Relaxed structures: CsPdCl3

In CsPdCl3, one Pd atom in 8 was replaced by Cu, Ga or Au. All runs used one cell of 40 atoms, in which the atoms and the lattice relaxed.

CsPdCl3 (Ibam), relaxed in PBEsol:
{"group": "Ibam", "cell": {"a": 10.43, "b": 13.553, "c": 8.779}, "sites": [["Cl", "8j", 0.0633, 0.3946, 0], ["Cl", "8j", 0.1489, 0.0034, 0.5], ["Cl", "8j", 0.2192, 0.2897, 0.5], ["Cs", "8g", 0, 0.1758, 0.25], ["Pd", "8j", 0.1467, 0.4475, 0.5]]}

Cu substituting for Pd in CsPdCl3 (Ibam), 1 in 8, spin-polarized, relaxed in PBEsol:
40
Lattice="5.2118 6.779 -4.3776 -5.2142 6.7816 4.3788 10.4234 -0.0011 8.7534" pbc="T T T"
Cl 2.251 3.961 0.003
Cu 1.556 6.067 0.001
Cl 6.755 6.738 -0.005
Cl 3.611 6.853 0.001
Pd 8.89 7.491 -0.005
Cl 0.668 8.174 0.002
Cl 2.924 10.711 -0.004
Cs -0.01 2.372 2.187
Cs 5.211 4.397 2.179
Cs 5.213 9.168 2.179
Cs -0.003 11.162 2.191
Cl 0.658 5.356 4.324
Cl 5.87 1.428 4.373
Cl 2.925 2.854 4.373
Cl 8.139 3.93 4.382
Cl 11.084 5.353 4.42
Pd -1.533 6.072 4.362
Pd 8.894 6.07 4.39
Cl 3.657 6.736 4.363
Cl 14.082 6.728 4.391
Cl -3.666 6.823 4.393
Cl 6.761 6.826 4.367
Pd 1.525 7.496 4.36
Pd 11.953 7.493 4.392
Cl -0.666 8.214 4.354
Cl 9.763 8.211 4.395
Cl 2.285 9.634 4.385
Cl 7.49 10.707 4.377
Cl 4.543 12.131 4.375
Cs 10.426 2.359 6.569
Cs 5.215 4.4 6.568
Cs 5.222 9.158 6.577
Cs 10.421 11.162 6.575
Cl 7.503 2.852 8.752
Cl 9.818 5.381 8.752
Pd 1.522 6.067 8.754
Cl 6.77 6.72 8.762
Cl 3.656 6.821 8.755
Pd 8.905 7.487 8.759
Cl 8.13 9.627 8.763

Cu substituting for Pd in CsPdCl3 (Ibam), 1 in 8, spin-polarized, relaxed in r2SCAN:
40
Lattice="5.3119 6.9086 -4.3204 -5.3144 6.9115 4.3218 10.6223 -0.001 8.6376" pbc="T T T"
Cl 2.295 4.084 0.004
Cu 1.577 6.201 0.004
Cl 6.922 6.834 -0.007
Cl 3.637 7.016 0.001
Pd 9.068 7.616 -0.004
Cl 0.666 8.329 0.007
Cl 2.98 10.954 -0.008
Cs 5.307 4.48 2.149
Cs 5.309 9.342 2.149
Cs -0.008 2.417 2.157
Cs -0.006 11.377 2.164
Cl 5.968 1.452 4.319
Cl 2.979 2.864 4.314
Cl 8.294 4.046 4.323
Cl 0.658 5.459 4.269
Pd -1.555 6.201 4.306
Pd 9.071 6.201 4.333
Cl 3.691 6.837 4.307
Cl 14.315 6.83 4.328
Cl -3.7 6.978 4.335
Cl 6.926 6.984 4.304
Pd 1.547 7.623 4.308
Pd 12.173 7.621 4.331
Cl -0.665 8.366 4.305
Cl 9.963 8.365 4.338
Cl 2.329 9.776 4.33
Cl 7.637 10.954 4.315
Cl 4.645 12.365 4.32
Cl 11.282 5.458 4.369
Cs 10.628 2.407 6.481
Cs 5.312 4.485 6.479
Cs 5.323 9.337 6.488
Cs 10.621 11.377 6.485
Cl 7.646 2.866 8.629
Cl 10.02 5.489 8.64
Pd 1.545 6.2 8.639
Cl 6.935 6.821 8.643
Cl 3.69 6.982 8.638
Pd 9.083 7.615 8.644
Cl 8.285 9.771 8.645

Ga substituting for Pd in CsPdCl3 (Ibam), 1 in 8, spin-polarized, relaxed in PBEsol:
40
Lattice="5.2301 6.9301 -4.5922 -5.2552 6.8379 4.4243 10.1598 -0.1293 8.6392" pbc="T T T"
Ga 1.387 6.037 -0.739
Cl 3.462 6.843 -0.595
Pd 8.751 7.609 -0.271
Cl 0.618 8.246 -0.27
Cl 2.906 10.873 -0.267
Cl 2.047 3.938 -0.236
Cl 6.601 6.871 -0.226
Cs 5.168 9.253 1.928
Cs 0.104 11.285 1.924
Cs -0.08 2.389 2.113
Cs 5.444 4.306 2.059
Cl 3.631 6.775 3.979
Cl 2.825 2.836 4.149
Cl 0.613 5.388 4.068
Cl 6.717 6.806 4.129
Pd 1.488 7.533 4.069
Cl 2.265 9.68 4.101
Cl 7.265 10.824 4.123
Cl 13.773 6.761 4.195
Cl -0.721 8.253 4.15
Cl 5.72 1.366 4.284
Cl 8.262 3.956 4.295
Pd -1.578 6.102 4.25
Cl 4.324 12.297 4.347
Cl -3.716 6.851 4.434
Pd 11.664 7.599 4.647
Pd 8.864 6.167 4.751
Cl 9.509 8.385 5.003
Cl 11.047 5.546 5.63
Cs 5.093 4.455 6.327
Cs 5.075 9.135 6.326
Cs 10.158 11.402 6.259
Cs 9.915 2.019 6.45
Cl 3.409 6.77 8.422
Cl 7.124 2.753 8.535
Cl 7.863 9.693 8.487
Pd 8.58 7.526 8.553
Cl 9.397 5.39 8.686
Pd 1.286 6.039 8.682
Cl 6.432 6.816 8.673

Ga substituting for Pd in CsPdCl3 (Ibam), 1 in 8, spin-polarized, relaxed in r2SCAN:
40
Lattice="5.3632 7.0404 -4.5126 -5.3482 6.8824 4.2968 10.5461 -0.1305 8.6362" pbc="T T T"
Ga 1.5 6.152 -0.65
Cl 3.545 7.038 -0.454
Pd 9.066 7.67 -0.426
Cl 6.897 6.921 -0.292
Cl 0.623 8.346 -0.246
Cl 2.986 11.035 -0.21
Cl 2.209 4.087 -0.079
Cs 5.368 9.305 1.939
Cs 0.047 11.391 1.888
Cs -0.014 2.468 2.14
Cs 5.647 4.482 2.076
Cl 4.58 12.374 3.924
Cl 5.918 1.335 3.973
Cl 3.621 6.777 4.002
Cl 2.295 9.72 3.99
Cl 2.989 2.808 4.063
Cl 6.822 7.031 4.129
Pd 1.492 7.569 4.139
Cl 7.575 10.943 4.092
Cl 8.436 3.963 4.341
Cl 0.614 5.409 4.322
Pd -1.594 6.158 4.307
Cl 14.34 6.936 4.275
Cl -3.732 6.952 4.301
Cl -0.721 8.329 4.273
Pd 9.038 6.25 4.696
Pd 12.216 7.743 4.669
Cl 10.019 8.417 4.858
Cl 11.645 5.691 5.745
Cs 10.522 11.511 6.228
Cs 5.324 4.447 6.256
Cs 5.198 9.261 6.265
Cs 10.429 2.172 6.407
Pd 1.441 6.051 8.423
Cl 3.591 6.819 8.4
Cl 8.176 9.724 8.397
Cl 7.487 2.78 8.463
Pd 8.954 7.559 8.498
Cl 6.804 6.791 8.569
Cl 9.867 5.433 8.715

Au substituting for Pd in CsPdCl3 (Ibam), 1 in 8, spin-polarized, relaxed in PBEsol:
40
Lattice="5.2329 6.786 -4.3761 -5.2562 6.8027 4.3748 10.4914 -0.0185 8.7537" pbc="T T T"
Cl 2.315 3.803 -0.013
Au 1.558 6.066 -0.009
Cl 6.836 6.74 -0.004
Cl 3.779 6.847 0.007
Pd 8.968 7.492 0
Cl 0.54 8.308 -0.018
Cl 2.948 10.706 -0.013
Cs 0.02 2.366 2.184
Cs 5.291 4.378 2.189
Cs 5.272 9.189 2.183
Cs 0.008 11.175 2.171
Cl 0.659 5.344 4.31
Pd -1.534 6.061 4.344
Cl 3.676 6.727 4.342
Pd 1.539 7.481 4.336
Cl -0.652 8.197 4.329
Cl 5.93 1.418 4.381
Cl 2.981 2.849 4.368
Cl 8.181 3.945 4.395
Cl 11.128 5.36 4.448
Pd 8.941 6.084 4.412
Cl 14.148 6.726 4.415
Cl -3.672 6.813 4.37
Cl 6.807 6.843 4.383
Pd 12.014 7.494 4.419
Cl 9.825 8.22 4.422
Cl 2.294 9.622 4.358
Cl 7.521 10.721 4.388
Cl 4.569 12.149 4.383
Cs 10.446 2.346 6.579
Cs 5.243 4.405 6.571
Cs 5.206 9.185 6.563
Cs 10.451 11.187 6.575
Cl 9.71 5.404 8.738
Cl 3.659 6.831 8.748
Pd 8.859 7.545 8.748
Cl 7.545 2.844 8.771
Pd 1.529 6.075 8.757
Cl 6.73 6.776 8.757
Cl 8.093 9.682 8.758

Au substituting for Pd in CsPdCl3 (Ibam), 1 in 8, spin-polarized, relaxed in r2SCAN:
40
Lattice="5.3327 6.9192 -4.3152 -5.353 6.935 4.316 10.6874 -0.0149 8.6329" pbc="T T T"
Cl 2.367 3.928 -0.018
Au 1.58 6.204 -0.011
Cl 7.001 6.839 -0.007
Cl 3.806 7.022 0.005
Pd 9.143 7.622 0.001
Cl 0.546 8.47 -0.013
Cl 3.001 10.962 -0.015
Cs 0.022 2.425 2.148
Cs 0.005 11.403 2.148
Cs 5.381 4.465 2.151
Cs 5.368 9.369 2.154
Cl 6.024 1.444 4.327
Cl 3.03 2.86 4.306
Cl 8.336 4.06 4.33
Cl 0.66 5.453 4.261
Pd -1.553 6.198 4.289
Cl 3.711 6.829 4.281
Cl -3.703 6.98 4.311
Cl 6.969 7 4.319
Pd 1.562 7.613 4.282
Cl -0.647 8.356 4.284
Cl 2.342 9.769 4.297
Cl 7.669 10.976 4.324
Cl 4.674 12.389 4.329
Cl 11.325 5.469 4.391
Pd 9.116 6.216 4.351
Cl 14.376 6.837 4.356
Pd 12.228 7.628 4.361
Cl 10.017 8.376 4.366
Cs 10.643 2.399 6.49
Cs 5.341 4.489 6.479
Cs 5.312 9.361 6.472
Cs 10.649 11.417 6.487
Cl 9.916 5.508 8.618
Pd 1.553 6.212 8.638
Cl 6.901 6.88 8.635
Cl 3.695 6.996 8.626
Pd 9.043 7.675 8.628
Cl 8.252 9.827 8.64
Cl 7.677 2.861 8.653
